Tetragonal MgHf2Ni2 from first principles

The starting structure is a calculated one from the Alexandria database (agm002220832).

Structure relaxed by r2SCAN in our DFT code. Also run on that structure: the hybrid HSE06 (our DFT code). Relaxed separately: PBEsol (our DFT code) and the machine-learned potential MACE-MPA-0.

Computing times, on virtual CPUs of a shared AMD EPYC server
Method | k-points | One run
r2SCAN (our DFT code) | 4×4×10 | 83 s on 1 CPU
r2SCAN (VASP) | 4×4×10 | not given
PBEsol (our DFT code) | 4×4×10 | 54 s on 1 CPU
rMS-RPBEl (VASP) | 4×4×10 | not given
r2SCAN+rVV10 (our DFT code) | 4×4×10 | 68 s on 1 CPU
HSE06 (our DFT code) | 4×4×10 | 2.1 min on 6 CPUs
MACE-MPA-0 | n/a | under 1 s on 1 CPU
PBEsol+DMFT (w2dynamics) | 12×6×6 | not given
One run is the wall time to compute the 10-atom cell from scratch, at fixed geometry with those k-points, plus any analysis of its bands, orbitals and charges, which differs between methods. DMFT's k-points and times are for primitive cells, which can have fewer atoms, and one run covers its bands and all the iterations of its loop.

The properties listed below are for a state with no moment on Ni. HSE06 tends to make a metal's bands too wide and its moments too large, so a GGA is often nearer to measurement. The density of states is a broadened average over interpolated bands, and can be 20% or more from the value at the Fermi level itself.

Property | Method and value
Formation energy (eV/atom) | r2SCAN gives −0.372, PBEsol gives −0.384, MACE-MPA-0 gives −0.408
Volume per atom (Å³) | r2SCAN gives 16.66, PBEsol gives 16.38, MACE-MPA-0 gives 17.07
Bulk modulus (GPa) | PBEsol gives 128, MACE-MPA-0 gives 118
Density of states at E_F (states/eV per atom) | r2SCAN gives 0.66, HSE06 gives 0.49, PBEsol gives 0.70
Shear modulus (GPa) | PBEsol gives 54, MACE-MPA-0 gives 42
Debye temperature from elasticity (K) | PBEsol gives 303, MACE-MPA-0 gives 269
Highest phonon at Γ (cm⁻¹) | PBEsol gives 271, MACE-MPA-0 gives 236

It has no band gap in r2SCAN. It has none in HSE06 either. Dynamical mean-field theory (PBEsol+DMFT in w2dynamics; U = 8.5 eV and J = 0.93 eV on Ni d) describes the paramagnet at 600 K. Such results depend on U and J. The paramagnet is a Fermi liquid. It has a mass enhancement of 1.1 and no large unscreened d moment.

At 0 K, PBEsol finds no imaginary vibration at the zone centre.

{"space_group": "P4/mbm (No. 127)", "abc_angstrom": [7.249, 7.249, 3.171], "angles": [90, 90, 90], "sites": [["Mg", "2a", 0, 0, 0], ["Ni", "4g", 0.1266, 0.3734, 0], ["Hf", "4h", 0.3358, 0.1642, 0.5]]}